Hexagonal Hf4AuZnN2 from first principles

The starting structure is a calculated one from the Open Quantum Materials Database.

How was it computed?
r2SCAN: meta-GGA DFT (our DFT code), gave the structure
HSE06: hybrid DFT (our DFT code), relaxed for itself
PBEsol: plane-wave DFT (our DFT code), relaxed for itself
HISS+SOC: hybrid DFT (our DFT code), relaxed for itself

Computing times, on virtual CPUs of a shared AMD EPYC server
Method | k-points | One run
r2SCAN (our DFT code) | 14×14×3 | 90 s on 1 CPU
r2SCAN (GPAW) | 14×14×3 | not given
PBEsol (our DFT code) | 14×14×3 | 55 s on 1 CPU
r2SCAN+SOC (our DFT code) | 14×14×3 | 4.1 min on 4 CPUs
MS-PBEl (VASP) | 14×14×3 | not given
HSE06 (our DFT code) | 11×11×3 | 43 s on 8 CPUs
HISS+SOC (our DFT code) | 11×11×3 | 3.2 min on 16 CPUs
One run is the wall time to compute the 8-atom cell from scratch, at fixed geometry with those k-points, plus any analysis of its bands, orbitals and charges, which differs between methods.

HSE06 tends to make a metal's bands too wide and its moments too large, so a GGA is often nearer to measurement. HISS+SOC tends to make a metal's bands too wide and its moments too large, so a GGA is often nearer to measurement. HISS is a doubly range-separated hybrid on PBE, with exact exchange only at middle range. The density of states is a broadened average over interpolated bands, and can be 20% or more from the value at the Fermi level itself. A review of the runs doubts the density of states from HSE06 (our DFT code) and HISS+SOC (our DFT code), as the k-mesh, or the interpolation on it, may be too coarse.

Where are the atoms?
{"space_group": "P-6m2 (No. 187)", "abc_angstrom": [3.233, 3.233, 13.868], "angles": [90, 90, 120], "sites": [["N", "2h", 0.3333, 0.6667, 0.251], ["Zn", "1b", 0, 0, 0.5], ["Hf", "2i", 0.6667, 0.3333, 0.3406], ["Hf", "2g", 0, 0, 0.1616], ["Au", "1e", 0.6667, 0.3333, 0]]}

What does the calculation predict?
Property | r2SCAN | HSE06 | PBEsol | HISS+SOC
Formation energy (eV/atom) | −1.107 | −1.049 | −1.099 | n/a
Volume per atom (Å³) | 15.69 | 15.83 | 15.40 | 15.66
Bulk modulus (GPa) | n/a | n/a | 169 | n/a
Density of states at E_F (states/eV per atom) | 0.40 | 0.33 | 0.46 | 0.30
Shear modulus (GPa) | n/a | n/a | 82 | n/a
Debye temperature from elasticity (K) | n/a | n/a | 329 | n/a

It has no band gap in r2SCAN, and the states at the Fermi level are mainly Hf d. It has none in HSE06 or HISS+SOC either.

What is known of its stability?
At 0 K, the machine-learned potential PET-MAD-S 1.6 finds no imaginary vibration in a supercell of 32 atoms.